Relaxed structures: HfZr3TiN5

The amount of O in HfZr3TiN5 was varied, by putting it in place of one N atom (next to 1 Hf, 1 Ti and 4 Zr) in cells of 50, 20 and 10 atoms. In each cell the atoms and the lattice relaxed.

HfZr3TiN5 (I4mm), relaxed in vdW-DF-cx (Quantum ESPRESSO):
{"group": "I4mm", "cell": {"a": 3.181, "c": 22.432}, "sites": [["Hf", "2a", 0, 0, 0.8994], ["N", "2a", 0, 0, 0.1997], ["N", "2a", 0, 0, 0.399], ["N", "2a", 0, 0, 0.6037], ["N", "2a", 0, 0, 0.7981], ["N", "2a", 0, 0, 0.9994], ["Ti", "2a", 0, 0, 0.7003], ["Zr", "2a", 0, 0, 0.1031], ["Zr", "2a", 0, 0, 0.2962], ["Zr", "2a", 0, 0, 0.501]]}

HfZr3TiN5 (I4mm), relaxed in r2SCAN+SOC (our DFT code):
{"group": "I4mm", "cell": {"a": 3.197, "c": 22.569}, "sites": [["Hf", "2a", 0, 0, 0.8996], ["N", "2a", 0, 0, 0.1997], ["N", "2a", 0, 0, 0.3988], ["N", "2a", 0, 0, 0.6035], ["N", "2a", 0, 0, 0.7985], ["N", "2a", 0, 0, 0.9995], ["Ti", "2a", 0, 0, 0.7003], ["Zr", "2a", 0, 0, 0.1036], ["Zr", "2a", 0, 0, 0.2956], ["Zr", "2a", 0, 0, 0.501]]}

O substituting for N (next to 1 Hf, 1 Ti and 4 Zr) in HfZr3TiN5 (I4mm), 4% O, relaxed in r2SCAN (our DFT code):
{"group": "I4", "cell": {"a": 7.145, "c": 22.61}, "sites": [["Hf", "2a", 0, 0, 0.8963], ["Hf", "8c", 0.1005, 0.3005, 0.4003], ["N", "2a", 0, 0, 0.1971], ["N", "2a", 0, 0, 0.401], ["N", "2a", 0, 0, 0.6005], ["N", "2a", 0, 0, 0.7992], ["N", "8c", 0.0999, 0.2988, 0.9017], ["N", "8c", 0.1001, 0.298, 0.1001], ["N", "8c", 0.1007, 0.3003, 0.6968], ["N", "8c", 0.1008, 0.3003, 0.3001], ["N", "8c", 0.1012, 0.3017, 0.5017], ["O", "2a", 0, 0, 0.0007], ["Ti", "2a", 0, 0, 0.1047], ["Ti", "8c", 0.1004, 0.3028, 0.5995], ["Zr", "2a", 0, 0, 0.2985], ["Zr", "2a", 0, 0, 0.5044], ["Zr", "2a", 0, 0, 0.6967], ["Zr", "8c", 0.1002, 0.3006, 0.7996], ["Zr", "8c", 0.1004, 0.3009, 0.1963], ["Zr", "8c", 0.1053, 0.3076, 0.0042]]}

O substituting for N (next to 1 Hf, 1 Ti and 4 Zr) in HfZr3TiN5 (I4mm), 4% O, relaxed in PBEsol (our DFT code):
{"group": "I4", "cell": {"a": 7.098, "c": 22.429}, "sites": [["Hf", "2a", 0, 0, 0.8969], ["Hf", "8c", 0.1004, 0.3005, 0.4006], ["N", "2a", 0, 0, 0.1969], ["N", "2a", 0, 0, 0.4006], ["N", "2a", 0, 0, 0.6004], ["N", "2a", 0, 0, 0.7995], ["N", "8c", 0.1, 0.299, 0.9012], ["N", "8c", 0.1004, 0.2982, 0.1001], ["N", "8c", 0.1007, 0.3002, 0.6965], ["N", "8c", 0.1008, 0.3002, 0.3002], ["N", "8c", 0.1008, 0.3014, 0.5023], ["O", "2a", 0, 0, 0.0015], ["Ti", "2a", 0, 0, 0.1046], ["Ti", "8c", 0.1008, 0.3028, 0.5997], ["Zr", "2a", 0, 0, 0.2984], ["Zr", "2a", 0, 0, 0.5039], ["Zr", "2a", 0, 0, 0.697], ["Zr", "8c", 0.1002, 0.3006, 0.7993], ["Zr", "8c", 0.1003, 0.3008, 0.1967], ["Zr", "8c", 0.1044, 0.3067, 0.0036]]}

O substituting for N (next to 1 Hf, 1 Ti and 4 Zr) in HfZr3TiN5 (I4mm), 4% O, relaxed in r2SCAN+SOC (our DFT code):
{"group": "I4", "cell": {"a": 7.144, "c": 22.607}, "sites": [["Hf", "2a", 0, 0, 0.8963], ["Hf", "8c", 0.1005, 0.3005, 0.4002], ["N", "2a", 0, 0, 0.1971], ["N", "2a", 0, 0, 0.401], ["N", "2a", 0, 0, 0.6005], ["N", "2a", 0, 0, 0.7993], ["N", "8c", 0.0999, 0.2988, 0.9017], ["N", "8c", 0.1, 0.298, 0.1001], ["N", "8c", 0.1007, 0.3003, 0.6968], ["N", "8c", 0.1008, 0.3002, 0.3001], ["N", "8c", 0.1012, 0.3018, 0.5016], ["O", "2a", 0, 0, 0.0007], ["Ti", "2a", 0, 0, 0.1047], ["Ti", "8c", 0.1002, 0.3025, 0.5995], ["Zr", "2a", 0, 0, 0.2985], ["Zr", "2a", 0, 0, 0.5044], ["Zr", "2a", 0, 0, 0.6967], ["Zr", "8c", 0.1002, 0.3006, 0.7996], ["Zr", "8c", 0.1004, 0.3009, 0.1963], ["Zr", "8c", 0.1052, 0.3075, 0.0042]]}

O substituting for N (next to 1 Hf, 1 Ti and 4 Zr) in HfZr3TiN5 (I4mm), 4% O, relaxed in HSE06 (our DFT code):
{"group": "I4", "cell": {"a": 7.111, "c": 22.518}, "sites": [["Hf", "2a", 0, 0, 0.2961], ["Hf", "8c", 0.1004, 0.3004, 0.8001], ["N", "2a", 0, 0, 0.0006], ["N", "2a", 0, 0, 0.1986], ["N", "2a", 0, 0, 0.5968], ["N", "2a", 0, 0, 0.8012], ["N", "8c", 0.0989, 0.2982, 0.5002], ["N", "8c", 0.1, 0.299, 0.3019], ["N", "8c", 0.101, 0.3005, 0.0969], ["N", "8c", 0.1011, 0.3006, 0.6996], ["N", "8c", 0.1011, 0.3021, 0.9017], ["O", "2a", 0, 0, 0.401], ["Ti", "2a", 0, 0, 0.5053], ["Ti", "8c", 0.1025, 0.3029, 0.9994], ["Zr", "2a", 0, 0, 0.097], ["Zr", "2a", 0, 0, 0.6983], ["Zr", "2a", 0, 0, 0.9044], ["Zr", "8c", 0.1, 0.3005, 0.1995], ["Zr", "8c", 0.101, 0.3012, 0.5963], ["Zr", "8c", 0.1062, 0.3077, 0.4045]]}

O substituting for N (next to 1 Hf, 1 Ti and 4 Zr) in HfZr3TiN5 (I4mm), 10% O, relaxed in r2SCAN (our DFT code):
20
Lattice="-3.1912 -3.1912 0 -3.192 3.192 0 -1.596 1.596 -11.3295" pbc="T T T"
N -1.596 1.596 -11.299
Zr -3.192 3.192 -11.313
N -3.192 0 -8.996
Zr -4.788 1.596 -8.958
Zr -1.596 1.596 -8.974
N -3.192 3.192 -9.018
Ti -3.192 3.192 -6.887
Ti -3.192 0 -6.76
N -4.788 1.596 -6.79
N -1.596 1.596 -6.806
N -3.192 0 -4.56
Zr -4.788 1.596 -4.629
Zr -1.596 1.596 -4.635
O -3.192 3.192 -4.571
Hf -3.192 0 -2.295
N -4.788 1.596 -2.315
N -1.596 1.596 -2.297
Hf -3.192 3.192 -2.179
N -3.192 0 -0.001
Zr -4.788 1.596 -0.011

O substituting for N (next to 1 Hf, 1 Ti and 4 Zr) in HfZr3TiN5 (I4mm), 10% O, relaxed in PBEsol (our DFT code):
20
Lattice="-3.1705 -3.1705 0 -3.1712 3.1712 0 -1.5856 1.5856 -11.235" pbc="T T T"
Zr -3.171 0 -11.233
N -1.586 1.586 -11.216
Zr -3.171 3.171 -11.21
N -3.171 0 -8.913
Zr -4.756 1.586 -8.897
Zr -1.586 1.586 -8.91
N -3.171 3.171 -8.933
Ti -3.171 3.171 -6.831
Ti -3.171 0 -6.712
N -4.756 1.586 -6.732
N -1.586 1.586 -6.747
Zr -4.756 1.586 -4.575
Zr -1.586 1.586 -4.579
O -3.171 3.171 -4.554
N -3.171 0 -4.539
Hf -3.171 0 -2.281
N -4.756 1.586 -2.278
N -1.586 1.586 -2.26
Hf -3.171 3.171 -2.18
N -3.171 0 -0.007

O substituting for N (next to 1 Hf, 1 Ti and 4 Zr) in HfZr3TiN5 (I4mm), 10% O, relaxed in r2SCAN+SOC (our DFT code):
20
Lattice="-3.191 -3.191 0 -3.1917 3.1917 0 -1.5959 1.5959 -11.3286" pbc="T T T"
N -1.596 1.596 -11.299
Zr -3.192 3.192 -11.313
N -3.191 0 -8.996
Zr -4.787 1.596 -8.958
Zr -1.596 1.596 -8.974
N -3.192 3.192 -9.017
Ti -3.192 3.192 -6.886
Ti -3.191 0 -6.759
N -4.787 1.596 -6.79
N -1.596 1.596 -6.805
N -3.191 0 -4.559
Zr -4.787 1.596 -4.629
Zr -1.596 1.596 -4.635
O -3.192 3.192 -4.57
Hf -3.191 0 -2.295
N -4.787 1.596 -2.315
N -1.596 1.596 -2.297
Hf -3.192 3.192 -2.178
N -3.191 0 -0.002
Zr -4.787 1.596 -0.011

O substituting for N (next to 1 Hf, 1 Ti and 4 Zr) in HfZr3TiN5 (I4mm), 10% O, relaxed in HSE06 (our DFT code):
20
Lattice="-3.1764 -3.1764 0 -3.1773 3.1773 0 -1.5886 1.5886 -11.2864" pbc="T T T"
Zr -3.177 3.177 -11.26
N -1.589 1.589 -11.244
N -3.177 0 -8.962
N -3.177 3.177 -8.992
Zr -4.765 1.589 -8.917
Zr -1.589 1.589 -8.939
Ti -3.177 3.177 -6.874
N -4.765 1.589 -6.762
N -1.589 1.589 -6.784
Ti -3.177 0 -6.721
Zr -4.765 1.589 -4.614
Zr -1.589 1.589 -4.622
O -3.177 3.177 -4.559
N -3.177 0 -4.547
Hf -3.177 0 -2.296
N -4.765 1.589 -2.31
N -1.589 1.589 -2.282
Hf -3.177 3.177 -2.167
N -3.177 0 0.001
Zr -4.765 1.589 -0.014

O substituting for N (next to 1 Hf, 1 Ti and 4 Zr) in HfZr3TiN5 (I4mm), 20% O, relaxed in r2SCAN (our DFT code):
10
Lattice="0 3.1879 0 -3.1879 0 0 1.594 1.594 11.3627" pbc="T T T"
N 0 3.188 0.048
N -1.594 1.594 2.321
Zr 0 3.188 2.371
Ti -1.594 1.594 4.493
N 0 3.188 4.532
Zr 0 3.188 6.688
O -1.594 1.594 6.82
N 0 3.188 9.007
Hf -1.594 1.594 9.183
Zr 0 3.188 11.352

O substituting for N (next to 1 Hf, 1 Ti and 4 Zr) in HfZr3TiN5 (I4mm), 20% O, relaxed in PBEsol (our DFT code):
10
Lattice="0 3.1706 0 -3.1706 0 0 1.5853 1.5853 11.2327" pbc="T T T"
Zr -1.585 1.585 0.007
N 0 3.171 0.017
N -1.585 1.585 2.298
Zr 0 3.171 2.336
Ti -1.585 1.585 4.42
N 0 3.171 4.505
O -1.585 1.585 6.684
Zr 0 3.171 6.665
Hf -1.585 1.585 9.036
N 0 3.171 8.963

O substituting for N (next to 1 Hf, 1 Ti and 4 Zr) in HfZr3TiN5 (I4mm), 20% O, relaxed in vdW-DF-cx (Quantum ESPRESSO):
10
Lattice="0 3.176 0 -3.176 0 0 1.588 1.588 11.2525" pbc="T T T"
Zr -1.588 1.588 0.002
N 0 3.176 0.016
N -1.588 1.588 2.3
Zr 0 3.176 2.339
Ti -1.588 1.588 4.433
N 0 3.176 4.51
O -1.588 1.588 6.71
Zr 0 3.176 6.674
N 0 3.176 8.972
Hf -1.588 1.588 9.053

O substituting for N (next to 1 Hf, 1 Ti and 4 Zr) in HfZr3TiN5 (I4mm), 20% O, relaxed in r2SCAN+SOC (our DFT code):
10
Lattice="0 3.1874 0 -3.1874 0 0 1.5937 1.5937 11.3637" pbc="T T T"
N 0 3.187 0.048
N -1.594 1.594 2.322
Zr 0 3.187 2.37
Ti -1.594 1.594 4.494
N 0 3.187 4.531
Zr 0 3.187 6.687
O -1.594 1.594 6.823
N 0 3.187 9.006
Hf -1.594 1.594 9.185
Zr 0 3.187 11.352

O substituting for N (next to 1 Hf, 1 Ti and 4 Zr) in HfZr3TiN5 (I4mm), 20% O, relaxed in HSE06 (our DFT code):
10
Lattice="0 3.1729 0 -3.1729 0 0 1.5865 1.5865 11.3169" pbc="T T T"
N 0 3.173 0.057
N -1.586 1.586 2.308
Zr 0 3.173 2.367
Ti -1.586 1.586 4.476
N 0 3.173 4.511
Zr 0 3.173 6.655
O -1.586 1.586 6.789
N 0 3.173 8.967
Hf -1.586 1.586 9.144
Zr 0 3.173 11.31
